Relaxed structures: Y2Ni8SiGe

In Y2Ni8SiGe, every Ni atom was replaced by Fe or Co. Each began in the structure of Y2Ni8SiGe, and the atoms and the lattice relaxed within its symmetry.

Y2Fe8SiGe (Immm), spin-polarized, relaxed in PBEsol (VASP):
{"group": "Immm", "cell": {"a": 4.904, "b": 7.81, "c": 8.6}, "sites": [["Fe", "8l", 0, 0.2521, 0.3285], ["Fe", "8m", 0.2494, 0.5, 0.2527], ["Ge", "2c", 0, 0, 0.5], ["Si", "2b", 0, 0.5, 0.5], ["Y", "4g", 0, 0.2476, 0]]}

Y2Co8SiGe (Immm), spin-polarized, relaxed in PBEsol (VASP):
{"group": "Immm", "cell": {"a": 4.911, "b": 7.812, "c": 8.238}, "sites": [["Co", "8l", 0, 0.2531, 0.3326], ["Co", "8m", 0.2486, 0, 0.2451], ["Ge", "2c", 0, 0, 0.5], ["Si", "2b", 0, 0.5, 0.5], ["Y", "4g", 0, 0.2484, 0]]}
